Relaxed structures: V3Ni

Biaxial strain was applied to V3Ni in the (001) plane. Positive strain is tensile. The atoms and the rest of the lattice relaxed, so that the only stress is the imposed one.

V3Ni (Pm-3n), +1.2% biaxial strain in the (001) plane, relaxed in r2SCAN (VASP):
{"group": "P4_2/mmc", "cell": {"a": 4.697, "c": 4.608}, "sites": [["Ni", "2c", 0, 0.5, 0], ["V", "2e", 0, 0, 0.25], ["V", "4k", 0.2507, 0.5, 0.5]]}

V3Ni (Pm-3n), +1.2% biaxial strain in the (001) plane, relaxed in PBEsol (GPAW):
{"group": "P4_2/mmc", "cell": {"a": 4.676, "c": 4.588}, "sites": [["Ni", "2c", 0, 0.5, 0], ["V", "2e", 0, 0, 0.25], ["V", "4k", 0.2508, 0.5, 0.5]]}
